Relaxed structures: Ga3AlP2Sb2

One point defect at a time was put into Ga3AlP2Sb2: P-on-Al antisite; Sb vacancy (next to 3 Al and 1 Ga). The perfect cell has 32 atoms. Its lattice was held, and the atoms relaxed.

Ga3AlP2Sb2 (P3m1), relaxed in r2SCAN:
{"group": "P3m1", "cell": {"a": 4.091, "c": 13.552}, "sites": [["Al", "1a", 0, 0, 0.7378], ["Ga", "1a", 0, 0, 0.2381], ["Ga", "1b", "1/3", "2/3", 0.0107], ["Ga", "1b", "1/3", "2/3", 0.5092], ["P", "1a", 0, 0, 0.0634], ["P", "1a", 0, 0, 0.5622], ["Sb", "1b", "1/3", "2/3", 0.3135], ["Sb", "1b", "1/3", "2/3", 0.8153]]}

A neutral P-on-Al antisite in Ga3AlP2Sb2 (P3m1), 32-atom cell, relaxed in r2SCAN:
{"group": "P3m1", "cell": {"a": 8.181, "c": 13.552}, "sites": [["Al", "3d", 0.0087, 0.5043, 0.267], ["Ga", "1a", 0, 0, 0.7635], ["Ga", "1b", "1/3", "2/3", 0.4938], ["Ga", "1b", "1/3", "2/3", 0.9847], ["Ga", "3d", 0.3326, 0.1663, 0.4876], ["Ga", "3d", 0.3342, 0.1671, 0.9886], ["Ga", "3d", 0.501, 0.002, 0.7605], ["P", "1a", 0, 0, 0.2623], ["P", "1a", 0, 0, 0.4293], ["P", "1a", 0, 0, 0.9389], ["P", "3d", 0.0015, 0.5007, 0.4405], ["P", "3d", 0.5004, 0.0008, 0.9363], ["Sb", "1b", "1/3", "2/3", 0.1812], ["Sb", "1b", "1/3", "2/3", 0.6885], ["Sb", "3d", 0.3307, 0.1653, 0.6849], ["Sb", "3d", 0.3445, 0.1723, 0.1869]]}

A neutral P-on-Al antisite in Ga3AlP2Sb2 (P3m1), 32-atom cell, relaxed in PBEsol:
{"group": "P3m1", "cell": {"a": 8.152, "c": 13.509}, "sites": [["Al", "3d", 0.3453, 0.1726, 0.2686], ["Ga", "1b", "1/3", "2/3", 0.7648], ["Ga", "1c", "2/3", "1/3", 0.4952], ["Ga", "1c", "2/3", "1/3", 0.9821], ["Ga", "3d", 0.1661, 0.3323, 0.9889], ["Ga", "3d", 0.1676, 0.3352, 0.4863], ["Ga", "3d", 0.3298, 0.1649, 0.7603], ["P", "1b", "1/3", "2/3", 0.2591], ["P", "1b", "1/3", "2/3", 0.427], ["P", "1b", "1/3", "2/3", 0.9402], ["P", "3d", 0.3317, 0.1658, 0.9364], ["P", "3d", 0.3356, 0.1678, 0.4421], ["Sb", "1c", "2/3", "1/3", 0.1787], ["Sb", "1c", "2/3", "1/3", 0.6898], ["Sb", "3d", 0.1604, 0.3208, 0.1876], ["Sb", "3d", 0.1687, 0.3373, 0.684]]}

A neutral Sb vacancy (next to 3 Al and 1 Ga) in Ga3AlP2Sb2 (P3m1), 32-atom cell, relaxed in r2SCAN:
{"group": "P3m1", "cell": {"a": 8.181, "c": 13.552}, "sites": [["Al", "1c", "2/3", "1/3", 0.2594], ["Al", "3d", 0.138, 0.2759, 0.2589], ["Ga", "1a", 0, 0, 0.4951], ["Ga", "1a", 0, 0, 0.9565], ["Ga", "1c", "2/3", "1/3", 0.7621], ["Ga", "3d", 0.0001, 0.5001, 0.4871], ["Ga", "3d", 0.1684, 0.3369, 0.7629], ["Ga", "3d", 0.5036, 0.0071, 0.9972], ["P", "1c", "2/3", "1/3", 0.4364], ["P", "1c", "2/3", "1/3", 0.9373], ["P", "3d", 0.1641, 0.3283, 0.4354], ["P", "3d", 0.1691, 0.3382, 0.9401], ["Sb", "1a", 0, 0, 0.6912], ["Sb", "3d", 0.0091, 0.5045, 0.1918], ["Sb", "3d", 0.5003, 0.0007, 0.6856]]}

A neutral Sb vacancy (next to 3 Al and 1 Ga) in Ga3AlP2Sb2 (P3m1), 32-atom cell, relaxed in PBEsol:
{"group": "P3m1", "cell": {"a": 8.152, "c": 13.509}, "sites": [["Al", "1c", "2/3", "1/3", 0.2581], ["Al", "3d", 0.133, 0.266, 0.2578], ["Ga", "1a", 0, 0, 0.4951], ["Ga", "1a", 0, 0, 0.9551], ["Ga", "1c", "2/3", "1/3", 0.7629], ["Ga", "3d", 0.0003, 0.5001, 0.4851], ["Ga", "3d", 0.1689, 0.3378, 0.7643], ["Ga", "3d", 0.5036, 0.0072, 0.9985], ["P", "1c", "2/3", "1/3", 0.436], ["P", "1c", "2/3", "1/3", 0.938], ["P", "3d", 0.1638, 0.3276, 0.4347], ["P", "3d", 0.1698, 0.3395, 0.9414], ["Sb", "1a", 0, 0, 0.6918], ["Sb", "3d", 0.013, 0.5065, 0.1933], ["Sb", "3d", 0.5003, 0.0006, 0.6843]]}
